Relaxed structures: LiAg2

In LiAg2, one Ag atom in 18 was replaced by Ni or In. All runs used one cell of 27 atoms, in which the atoms and the lattice relaxed.

LiAg2 (P-3m1), relaxed in PBE (VASP):
{"group": "P-3m1", "cell": {"a": 2.936, "c": 6.801}, "sites": [["Ag", "2d", "1/3", "2/3", 0.8214], ["Li", "1b", 0, 0, 0.5]]}

Ni substituting for Ag in LiAg2 (P-3m1), 1 in 18, relaxed in PBE (VASP):
{"group": "R3m", "cell": {"a": 8.748, "c": 20.287}, "sites": [["Ag", "3a", 0, 0, 0.1711], ["Ag", "3a", 0, 0, 0.5046], ["Ag", "9b", 0.11, 0.22, 0.7198], ["Ag", "9b", 0.1109, 0.5554, 0.7184], ["Ag", "9b", 0.1109, 0.2218, 0.3849], ["Ag", "18c", 0.0057, 0.339, 0.5045], ["Li", "9b", 0.2136, 0.1068, 0.9422], ["Li", "9b", 0.2219, 0.4438, 0.9445], ["Li", "9b", 0.2219, 0.4438, 0.278], ["Ni", "3a", 0, 0, 0.8336]]}

In substituting for Ag in LiAg2 (P-3m1), 1 in 18, relaxed in PBE (VASP):
{"group": "R3m", "cell": {"a": 8.746, "c": 20.996}, "sites": [["Ag", "3a", 0, 0, 0.5039], ["Ag", "3a", 0, 0, 0.8366], ["Ag", "9b", 0.1108, 0.5554, 0.7173], ["Ag", "9b", 0.1109, 0.5554, 0.3846], ["Ag", "9b", 0.111, 0.222, 0.3857], ["Ag", "18c", 0.0022, 0.3335, 0.5039], ["In", "3a", 0, 0, 0.1689], ["Li", "9b", 0.2205, 0.441, 0.9468], ["Li", "9b", 0.221, 0.1105, 0.9435], ["Li", "9b", 0.2217, 0.4434, 0.2778]]}
